Relaxed structures: NbSi2

In NbSi2, one Nb atom in 9 was replaced by V or Ta. All runs used one cell of 27 atoms, in which the atoms and the lattice relaxed.

NbSi2 (P3112), relaxed in PBE (VASP):
{"group": "P3_112", "cell": {"a": 4.809, "c": 6.613}, "sites": [["Nb", "3a", 0.0002, 0.5001, 0], ["Si", "3a", 0.1592, 0.3184, "2/3"], ["Si", "3a", 0.3186, 0.1593, 0]]}

V substituting for Nb in NbSi2 (P3112), 1 in 9, relaxed in PBE (VASP):
27
Lattice="2.4026 -4.1451 -6.588 -4.791 0.0082 -6.588 2.3884 4.1368 -6.588" pbc="T T T"
Nb -1.192 -2.065 -15.372
Si 1.149 -0.627 -15.371
Si -1.116 0.685 -15.376
Si -2.388 -2.821 -13.175
Si 0 -1.311 -13.173
Nb -2.392 0 -13.183
Nb 2.396 -0.007 -13.172
Si 0.02 1.342 -13.214
Si -2.395 2.825 -13.173
Nb 1.204 -2.071 -10.984
Si 3.652 -0.663 -10.978
Si 1.135 0.656 -10.983
Nb -1.196 2.071 -10.973
Si -1.238 -3.443 -10.936
Si -1.152 -0.688 -10.942
Si 1.239 -3.473 -8.784
V -1.195 -2.068 -8.784
Si -3.626 -0.665 -8.784
Si 1.118 -0.682 -8.785
Si -1.152 0.624 -8.78
Nb 1.192 2.065 -8.784
Si -0.026 -1.343 -6.632
Nb -2.4 0.009 -6.577
Si -0.003 1.314 -6.59
Nb 1.195 -2.071 -4.403
Si -1.139 -0.658 -4.393
Si 1.146 0.654 -4.395

Ta substituting for Nb in NbSi2 (P3112), 1 in 9, relaxed in PBE (VASP):
27
Lattice="2.404 -4.1646 -6.6111 -4.8087 -0.0003 -6.6111 2.4045 4.1648 -6.6111" pbc="T T T"
Nb -1.203 -2.081 -15.426
Si 1.148 -0.665 -15.427
Si -1.15 0.662 -15.425
Si -2.404 -2.839 -13.222
Si 0.002 -1.328 -13.222
Nb 2.403 0.004 -13.228
Si -0.003 1.325 -13.22
Si -1.254 -3.506 -11.021
Nb 1.198 -2.083 -11.013
Si -1.149 -0.66 -11.02
Si 3.658 -0.662 -11.02
Si 1.151 0.663 -11.019
Nb -1.202 2.083 -11.02
Si 1.257 -3.502 -8.815
Ta -1.203 -2.082 -8.815
Si -3.662 -0.662 -8.815
Si 1.149 -0.662 -8.814
Si -1.148 0.665 -8.815
Nb 1.201 2.082 -8.814
Si 0.005 -1.326 -6.609
Nb -2.403 -0.006 -6.615
Nb 2.404 0 -6.61
Si -0.002 1.328 -6.61
Si 2.403 2.838 -6.611
Nb 1.208 -2.081 -4.404
Si -1.148 -0.664 -4.408
Si 1.148 0.665 -4.408
